MgGa2Al2 (I4/mmm)

The starting structure is a calculated one from the Alexandria database (agm002287656).

The geometry is from r2SCAN (our DFT code, 500 eV cutoff) under symmetry constraints. Values from the hybrid HSE06 (our DFT code), PBEsol (our DFT code) and the machine-learned potential MACE-MPA-0 follow a separate relaxation.

Computing times, on virtual CPUs of a shared AMD EPYC server
Method | k-points | One run
r2SCAN (our DFT code) | 10×10×10 | 35 s on 1 CPU
r2SCAN (GPAW) | 10×10×10 | not given
PBEsol (our DFT code) | 10×10×10 | 17 s on 1 CPU
r2SCAN+SOC (our DFT code) | 10×10×10 | 71 s on 1 CPU
mBEEF (VASP) | 10×10×10 | not given
HSE06 (our DFT code) | 8×8×8 | 33 s on 4 CPUs
MACE-MPA-0 | n/a | under 1 s on 1 CPU
One run is the wall time to compute the 5-atom cell from scratch, at fixed geometry with those k-points, plus any analysis of its bands, orbitals and charges, which differs between methods.

HSE06 tends to make a metal's bands too wide and its moments too large, so a GGA is often nearer to measurement. The density of states is a broadened average over interpolated bands, and can be 20% or more from the value at the Fermi level itself.

The crystal is tetragonal (I4/mmm). Its primitive cell in extended XYZ format, in Å:
5
Lattice="0 -4.1052 0 -4.1052 0 0 2.0526 -2.0526 -5.5141" pbc="T T T"
Mg 0 0 0
Al -2.053 -4.105 -2.757
Al 0 -2.053 -2.757
Ga -2.053 -2.053 -1.196
Ga 0 -4.105 -4.318

At 0 K, MACE-MPA-0 finds it unstable, with imaginary vibration in a supercell of 40 atoms (down to 31i cm⁻¹).

Property | r2SCAN | HSE06 | PBEsol | MACE-MPA-0
Formation energy (eV/atom) | −0.036 | −0.039 | −0.038 | −0.036
Volume per atom (Å³) | 18.59 | 18.98 | 18.61 | 18.94
Bulk modulus (GPa) | n/a | n/a | n/a | 61
Density of states at E_F (states/eV per atom) | 0.27 | 0.27 | 0.31 | n/a
Highest phonon at Γ (cm⁻¹) | n/a | n/a | 303 | 269

It has no band gap in r2SCAN. It has none in HSE06 either.